Crystal record: Pd2AgSn6 (C2/m)

Pd2AgSn6 was modelled from Au2AgSn6 (C2/m) by replacing Au by Pd.

r2SCAN: meta-GGA DFT (VASP), gave the structure
PBEsol: plane-wave DFT (GPAW), relaxed for itself
SevenNet-l3i5: machine-learned potential, relaxed for itself

Computing times, on virtual CPUs of a shared Intel Xeon server
Method | k-points | One run
r2SCAN (VASP) | 8×8×4 | not given
r2SCAN (GPAW) | 8×8×4 | 13 min on 8 CPUs
PBEsol (GPAW) | 8×8×4 | 3.3 min on 8 CPUs
SCAN+rVV10 (VASP) | 8×8×4 | not given
SevenNet-l3i5 | n/a | under 1 s on 1 CPU
One run is the wall time to compute the 9-atom cell from scratch, at fixed geometry with those k-points, plus any analysis of its bands, orbitals and charges, which differs between methods.

The density of states is a broadened average over interpolated bands, and can be 20% or more from the value at the Fermi level itself.

The crystal is monoclinic (C2/m). Its primitive cell in POSCAR format:
Pd2AgSn6
1.0
6.4794 -2.1531 0.3526
6.4794 2.1531 0.3526
-5.7895 0 7.0968
Ag Sn Pd
1 6 2
Direct
0 0 0
0.0338 0.0338 0.6884
0.9662 0.9662 0.3116
0.2585 0.2585 0.3697
0.7415 0.7415 0.6303
0.3227 0.3227 0.9483
0.6773 0.6773 0.0517
0.4251 0.4251 0.7395
0.5749 0.5749 0.2605

At 0 K, SevenNet-l3i5 finds no imaginary vibration in a supercell of 36 atoms.

Method | Formation energy (eV/atom) | Volume per atom (Å³) | Bulk modulus (GPa) | Density of states at E_F (states/eV per atom)
r2SCAN | −0.123 | 22.98 | n/a | 0.37
PBEsol | −0.248 | 22.17 | n/a | 0.37
SevenNet-l3i5 | −0.222 | 23.52 | 48 | n/a

It has no band gap in r2SCAN, and the states at the Fermi level are mainly Sn p and Pd d.